Relaxed structures: AgAlO2

In AgAlO2, one Ag atom in 8 was replaced by Li, V or Ge. All runs used one cell of 32 atoms, in which the atoms and the lattice relaxed.

Li substituting for Ag in AgAlO2 (Pna21), 1 in 8, relaxed in r2SCAN:
32
Lattice="-5.4039 -0.0339 -5.3209 5.4249 0.0426 -5.3421 5.3652 -6.8845 -0.005" pbc="T T T"
O 6.104 -5.62 -8.584
O 3.37 -4.684 -8.281
Al 5.068 -4.291 -8.027
Ag 2.407 -2.534 -7.991
Ag -0.214 -0.8 -8.02
Al 2.307 -6.046 -7.935
O 7.835 -6.363 -6.295
O 5.273 -3.904 -6.319
O 2.305 -6.396 -6.199
O -0.094 -4.115 -6.196
O -0.737 -1.28 -5.764
O 2.018 -2.218 -5.654
O 4.766 -1.079 -5.624
Ag 5.591 -6.037 -5.351
Li 0.511 -5.919 -5.341
Ag 3.091 -4.326 -5.316
Ag 8.373 -4.299 -5.331
Al 0.327 -2.632 -5.336
Al 5.72 -2.532 -5.301
Al -2.395 -0.887 -5.309
Al 3.048 -0.818 -5.303
O 0.1 -2.935 -3.627
O 5.533 -2.935 -3.595
O -2.479 -0.512 -3.6
O 2.886 -0.475 -3.585
O 6.044 -5.68 -3.054
O 3.357 -4.638 -2.956
Al 2.318 -6.03 -2.67
Ag 2.372 -2.534 -2.658
Al 5.052 -4.304 -2.607
Ag -0.264 -0.907 -2.61
O 1.991 -2.249 -0.296

Li substituting for Ag in AgAlO2 (Pna21), 1 in 8, relaxed in PBEsol:
32
Lattice="-5.3646 -0.0228 -5.3492 5.3938 0.0353 -5.3788 5.3416 -6.8145 -0.0066" pbc="T T T"
O 6.022 -5.602 -8.645
O 3.301 -4.58 -8.355
Al 5.015 -4.244 -8.089
Al 2.275 -5.975 -7.99
Ag 2.383 -2.442 -8.014
Ag -0.215 -0.828 -8.032
O 5.23 -3.853 -6.376
O 7.802 -6.299 -6.348
O 2.297 -6.319 -6.246
O -0.106 -4.084 -6.238
O -0.655 -1.218 -5.791
O 2.08 -2.248 -5.699
O 4.806 -1.003 -5.649
Li 0.465 -5.933 -5.385
Ag 5.608 -5.907 -5.365
Ag 8.337 -4.295 -5.355
Al 0.371 -2.614 -5.378
Ag 3.118 -4.345 -5.323
Al 5.721 -2.5 -5.341
Al -2.329 -0.857 -5.348
Al 3.065 -0.812 -5.343
O 0.136 -2.899 -3.661
O 5.524 -2.905 -3.63
O -2.442 -0.491 -3.632
O 2.885 -0.467 -3.621
O 5.953 -5.673 -3.072
O 3.284 -4.534 -2.987
Al 2.279 -5.96 -2.693
Al 4.995 -4.258 -2.629
Ag 2.345 -2.445 -2.642
Ag -0.294 -0.964 -2.585
O 2.037 -2.255 -0.307

V substituting for Ag in AgAlO2 (Pna21), 1 in 8, spin-polarized, relaxed in r2SCAN:
32
Lattice="-5.3609 -0.0261 -5.3768 5.3607 0.0077 -5.3764 5.3392 -6.9959 -0.0115" pbc="T T T"
O 6 -5.762 -8.778
O 3.309 -4.782 -8.324
Al 5.018 -4.4 -8.13
Ag -0.293 -0.927 -8.09
Al 2.296 -6.168 -7.983
Ag 2.351 -2.588 -8.041
O 7.783 -6.528 -6.412
O 5.27 -3.95 -6.44
O -0.128 -4.061 -6.264
O 2.339 -6.579 -6.249
O -0.642 -1.233 -5.779
V 0.381 -6.02 -5.702
O -3.307 -2.336 -5.669
O 2.08 -2.28 -5.692
O 4.807 -1.059 -5.593
Al 0.379 -2.614 -5.373
Al 5.712 -2.606 -5.377
Al 3.033 -0.832 -5.363
Ag 5.619 -6.06 -5.301
Ag 8.24 -4.478 -5.313
Ag 3.135 -4.41 -5.35
Al -2.316 -0.935 -5.33
O 5.51 -3.09 -3.694
O 0.118 -3.017 -3.701
O 2.778 -0.432 -3.67
O -2.466 -0.503 -3.648
O 3.276 -4.697 -2.975
Al 2.276 -6.131 -2.752
Ag 2.344 -2.531 -2.667
Ag -0.337 -1.035 -2.679
O 5.907 -5.838 -2.626
Al 4.953 -4.347 -2.631

V substituting for Ag in AgAlO2 (Pna21), 1 in 8, spin-polarized, relaxed in PBEsol:
32
Lattice="-5.3226 -0.0294 -5.3945 5.3201 -0.0013 -5.3917 5.3034 -6.9232 -0.0184" pbc="T T T"
O 5.905 -5.73 -8.872
O 3.227 -4.695 -8.352
Al 4.952 -4.359 -8.172
Ag -0.319 -0.942 -8.11
Al 2.25 -6.117 -8.019
Ag 2.293 -2.522 -8.041
O 7.681 -6.482 -6.465
O 5.217 -3.93 -6.469
O 2.282 -6.551 -6.276
O -0.143 -4.034 -6.265
O -0.578 -1.191 -5.817
V 0.397 -5.903 -5.747
O -3.216 -2.394 -5.688
O 2.143 -2.308 -5.713
O 4.844 -0.999 -5.614
Ag 3.14 -4.438 -5.363
Al 0.429 -2.584 -5.387
Al 5.701 -2.592 -5.405
Al -2.264 -0.954 -5.354
Al 3.053 -0.815 -5.399
Ag 5.599 -5.982 -5.309
Ag 8.21 -4.526 -5.311
O 0.137 -2.962 -3.709
O 5.483 -3.049 -3.707
O -2.433 -0.509 -3.671
O 2.757 -0.433 -3.699
O 3.191 -4.604 -2.998
Al 2.222 -6.072 -2.795
Ag -0.356 -1.047 -2.658
O 5.815 -5.796 -2.561
Al 4.876 -4.287 -2.641
Ag 2.316 -2.452 -2.647

Ge substituting for Ag in AgAlO2 (Pna21), 1 in 8, relaxed in r2SCAN:
32
Lattice="-5.5177 -0.1659 -5.1793 5.5392 0.1813 -5.2018 5.3064 -6.9278 -0.0011" pbc="T T T"
O 3.469 -4.819 -7.981
Ag -0.132 -0.756 -7.862
Al 5.119 -4.237 -7.778
Ag 2.39 -2.57 -7.756
Al 2.319 -6.127 -7.731
O 7.796 -6.282 -6.071
O 5.515 -4.054 -6.092
O 0.028 -4.234 -5.991
O 2.109 -6.426 -5.939
O -0.983 -1.465 -5.74
O 4.507 -1.439 -5.739
O 1.813 -2.098 -5.423
Ag 5.455 -6.263 -5.251
Ge 0.256 -6.051 -5.223
Ag 3.137 -4.131 -5.178
Al 5.724 -2.547 -5.192
Al 2.992 -0.797 -5.171
Ag 8.32 -4.156 -5.132
Al 0.179 -2.638 -5.142
Al -2.561 -1.014 -5.14
O -0.145 -2.949 -3.464
O 5.566 -2.844 -3.461
O -2.53 -0.593 -3.452
O 0.772 -5.563 -3.35
O 3.065 -0.435 -3.437
O 6.183 -5.607 -3.017
O 3.454 -4.718 -2.791
Al 2.347 -6.075 -2.576
Al 5.137 -4.274 -2.576
Ag 2.307 -2.57 -2.625
Ag -0.204 -0.744 -2.55
O 1.82 -2.138 -0.289

Ge substituting for Ag in AgAlO2 (Pna21), 1 in 8, relaxed in PBEsol:
32
Lattice="-5.5099 -0.1647 -5.2131 5.5126 0.1912 -5.2161 5.2816 -6.8396 0.0159" pbc="T T T"
O 3.382 -4.701 -8.023
Ag -0.136 -0.705 -7.897
Al 2.267 -6.046 -7.754
Al 5.052 -4.168 -7.797
Ag 2.311 -2.509 -7.792
O 7.757 -6.175 -6.058
O 5.441 -4.007 -6.099
O 2.075 -6.348 -5.956
O -0.047 -4.171 -6.025
O -0.929 -1.393 -5.77
O 4.563 -1.336 -5.761
O 1.871 -2.13 -5.467
Ag 5.429 -6.17 -5.254
Ge 0.178 -6.02 -5.262
Ag 3.14 -4.141 -5.179
Al 0.208 -2.599 -5.165
Al 5.728 -2.506 -5.201
Al -2.529 -1.003 -5.163
Al 3.005 -0.786 -5.189
Ag 8.352 -4.115 -5.125
O -0.115 -2.896 -3.473
O 5.538 -2.768 -3.463
O -2.511 -0.609 -3.458
O 3.069 -0.438 -3.445
O 0.696 -5.555 -3.33
O 6.111 -5.547 -3.015
O 3.372 -4.616 -2.814
Al 2.296 -6.003 -2.567
Al 5.067 -4.195 -2.579
Ag 2.238 -2.498 -2.631
Ag -0.211 -0.717 -2.562
O 1.88 -2.17 -0.294
